Relaxed structures: In2AlPSb2

One point defect at a time was put into In2AlPSb2: P vacancy (next to 4 In); Al-on-In antisite (site 4 of 4); Sb vacancy (site 2 of 4). The perfect cell has 48 atoms. Its lattice was held, and the atoms relaxed.

A neutral P vacancy (next to 4 In) in In2AlPSb2 (P3m1), 48-atom cell, relaxed in r2SCAN:
{"group": "P3m1", "cell": {"a": 8.769, "c": 21.625}, "sites": [["Al", "1a", 0, 0, 0.328], ["Al", "1b", "1/3", "2/3", 0.004], ["Al", "3d", 0.0001, 0.5001, 0.3278], ["Al", "3d", 0.3259, 0.1629, 0.001], ["In", "1a", 0, 0, 0.7846], ["In", "1b", "1/3", "2/3", 0.5036], ["In", "1c", "2/3", "1/3", 0.1473], ["In", "1c", "2/3", "1/3", 0.6823], ["In", "3d", 0.1655, 0.331, 0.691], ["In", "3d", 0.1666, 0.3332, 0.1518], ["In", "3d", 0.3297, 0.1648, 0.501], ["In", "3d", 0.5056, 0.0112, 0.8369], ["P", "1c", "2/3", "1/3", 0.0269], ["P", "3d", 0.1664, 0.3328, 0.0329], ["P", "3d", 0.5015, 0.003, 0.7186], ["Sb", "1a", 0, 0, 0.2047], ["Sb", "1b", "1/3", "2/3", 0.3698], ["Sb", "1b", "1/3", "2/3", 0.8819], ["Sb", "1c", "2/3", "1/3", 0.5505], ["Sb", "3d", 0.1654, 0.3309, 0.5567], ["Sb", "3d", 0.299, 0.1495, 0.8766], ["Sb", "3d", 0.3329, 0.1664, 0.3694], ["Sb", "3d", 0.5013, 0.0026, 0.2035]]}

A neutral P vacancy (next to 4 In) in In2AlPSb2 (P3m1), 48-atom cell, relaxed in PBEsol:
{"group": "P3m1", "cell": {"a": 8.728, "c": 21.513}, "sites": [["Al", "1a", 0, 0, 0.3281], ["Al", "1b", "1/3", "2/3", 0.0045], ["Al", "3d", 0.3257, 0.1628, 0.0017], ["Al", "3d", 0.5002, 0.0003, 0.3277], ["In", "1a", 0, 0, 0.7803], ["In", "1b", "1/3", "2/3", 0.5032], ["In", "1c", "2/3", "1/3", 0.1453], ["In", "1c", "2/3", "1/3", 0.6831], ["In", "3d", 0.1654, 0.3307, 0.6919], ["In", "3d", 0.1667, 0.3333, 0.151], ["In", "3d", 0.3292, 0.1646, 0.5014], ["In", "3d", 0.5068, 0.0136, 0.8378], ["P", "1c", "2/3", "1/3", 0.0249], ["P", "3d", 0.1666, 0.3332, 0.0322], ["P", "3d", 0.5016, 0.0031, 0.7192], ["Sb", "1a", 0, 0, 0.2044], ["Sb", "1b", "1/3", "2/3", 0.3697], ["Sb", "1b", "1/3", "2/3", 0.8817], ["Sb", "1c", "2/3", "1/3", 0.5511], ["Sb", "3d", 0.1658, 0.3317, 0.5576], ["Sb", "3d", 0.292, 0.146, 0.8764], ["Sb", "3d", 0.3328, 0.1664, 0.3698], ["Sb", "3d", 0.5018, 0.0036, 0.2031]]}

A neutral Al-on-In antisite (site 4 of 4) in In2AlPSb2 (P3m1), 48-atom cell, relaxed in r2SCAN:
{"group": "P3m1", "cell": {"a": 8.769, "c": 21.625}, "sites": [["Al", "1a", 0, 0, 0.1512], ["Al", "1b", "1/3", "2/3", 0.3269], ["Al", "1c", "2/3", "1/3", 0.0071], ["Al", "3d", 0.1667, 0.3335, 0.0086], ["Al", "3d", 0.3307, 0.1654, 0.3245], ["In", "1a", 0, 0, 0.6804], ["In", "1b", "1/3", "2/3", 0.8345], ["In", "1c", "2/3", "1/3", 0.4951], ["In", "3d", 0.1666, 0.3333, 0.4976], ["In", "3d", 0.333, 0.1665, 0.8333], ["In", "3d", 0.5, 0.0001, 0.6802], ["In", "3d", 0.5006, 0.0012, 0.1535], ["P", "1a", 0, 0, 0.0404], ["P", "1b", "1/3", "2/3", 0.7158], ["P", "3d", 0.0002, 0.5001, 0.0348], ["P", "3d", 0.3332, 0.1666, 0.7152], ["Sb", "1a", 0, 0, 0.5491], ["Sb", "1b", "1/3", "2/3", 0.2043], ["Sb", "1c", "2/3", "1/3", 0.3634], ["Sb", "1c", "2/3", "1/3", 0.8841], ["Sb", "3d", 0.166, 0.3321, 0.8852], ["Sb", "3d", 0.1664, 0.3328, 0.3668], ["Sb", "3d", 0.319, 0.1595, 0.201], ["Sb", "3d", 0.5007, 0.0014, 0.5485]]}

A neutral Al-on-In antisite (site 4 of 4) in In2AlPSb2 (P3m1), 48-atom cell, relaxed in PBEsol:
{"group": "P3m1", "cell": {"a": 8.728, "c": 21.513}, "sites": [["Al", "1a", 0, 0, 0.0075], ["Al", "1b", "1/3", "2/3", 0.1506], ["Al", "1c", "2/3", "1/3", 0.327], ["Al", "3d", 0.1681, 0.3361, 0.3246], ["Al", "3d", 0.5001, 0.0001, 0.0089], ["In", "1a", 0, 0, 0.4949], ["In", "1b", "1/3", "2/3", 0.6806], ["In", "1c", "2/3", "1/3", 0.8342], ["In", "3d", 0.1668, 0.3337, 0.8333], ["In", "3d", 0.3321, 0.1661, 0.1532], ["In", "3d", 0.3331, 0.1665, 0.6805], ["In", "3d", 0.5, 0.0001, 0.4978], ["P", "1b", "1/3", "2/3", 0.0395], ["P", "1c", "2/3", "1/3", 0.7155], ["P", "3d", 0.1667, 0.3334, 0.7151], ["P", "3d", 0.3334, 0.1667, 0.0344], ["Sb", "1a", 0, 0, 0.3634], ["Sb", "1a", 0, 0, 0.8842], ["Sb", "1b", "1/3", "2/3", 0.5494], ["Sb", "1c", "2/3", "1/3", 0.2041], ["Sb", "3d", 0.0005, 0.5002, 0.3671], ["Sb", "3d", 0.001, 0.5005, 0.8852], ["Sb", "3d", 0.1738, 0.3476, 0.2008], ["Sb", "3d", 0.3315, 0.1657, 0.5488]]}

A neutral Sb vacancy (site 2 of 4) in In2AlPSb2 (P3m1), 48-atom cell, relaxed in r2SCAN:
{"group": "P3m1", "cell": {"a": 8.769, "c": 21.625}, "sites": [["Al", "1a", 0, 0, 0.0064], ["Al", "1c", "2/3", "1/3", 0.334], ["Al", "3d", 0.0006, 0.5003, 0.0058], ["Al", "3d", 0.1661, 0.3322, 0.3277], ["In", "1a", 0, 0, 0.5035], ["In", "1b", "1/3", "2/3", 0.153], ["In", "1b", "1/3", "2/3", 0.6964], ["In", "1c", "2/3", "1/3", 0.8315], ["In", "3d", 0.0617, 0.5308, 0.5025], ["In", "3d", 0.1666, 0.3332, 0.8311], ["In", "3d", 0.3361, 0.168, 0.1531], ["In", "3d", 0.3392, 0.1696, 0.6736], ["P", "1b", "1/3", "2/3", 0.0338], ["P", "1c", "2/3", "1/3", 0.7139], ["P", "3d", 0.1646, 0.3292, 0.7117], ["P", "3d", 0.3342, 0.1671, 0.0337], ["Sb", "1a", 0, 0, 0.3701], ["Sb", "1a", 0, 0, 0.8823], ["Sb", "1c", "2/3", "1/3", 0.2082], ["Sb", "3d", 0.0002, 0.5001, 0.8824], ["Sb", "3d", 0.0049, 0.5025, 0.37], ["Sb", "3d", 0.1663, 0.3326, 0.2042], ["Sb", "3d", 0.3471, 0.1736, 0.5435]]}

A neutral Sb vacancy (site 2 of 4) in In2AlPSb2 (P3m1), 48-atom cell, relaxed in PBEsol:
{"group": "P3m1", "cell": {"a": 8.728, "c": 21.513}, "sites": [["Al", "1a", 0, 0, 0.0067], ["Al", "1c", "2/3", "1/3", 0.3388], ["Al", "3d", 0.0004, 0.5002, 0.0062], ["Al", "3d", 0.1661, 0.3322, 0.33], ["In", "1a", 0, 0, 0.5075], ["In", "1b", "1/3", "2/3", 0.1529], ["In", "1b", "1/3", "2/3", 0.6908], ["In", "1c", "2/3", "1/3", 0.829], ["In", "3d", 0.0835, 0.5418, 0.5071], ["In", "3d", 0.167, 0.334, 0.8281], ["In", "3d", 0.3373, 0.1686, 0.1535], ["In", "3d", 0.3398, 0.1699, 0.6698], ["P", "1b", "1/3", "2/3", 0.0335], ["P", "1c", "2/3", "1/3", 0.7119], ["P", "3d", 0.1644, 0.3289, 0.709], ["P", "3d", 0.3346, 0.1673, 0.0337], ["Sb", "1a", 0, 0, 0.3727], ["Sb", "1a", 0, 0, 0.8811], ["Sb", "1c", "2/3", "1/3", 0.2113], ["Sb", "3d", 0.0003, 0.5002, 0.8818], ["Sb", "3d", 0.0065, 0.5033, 0.3736], ["Sb", "3d", 0.1663, 0.3327, 0.2056], ["Sb", "3d", 0.3554, 0.1777, 0.5397]]}
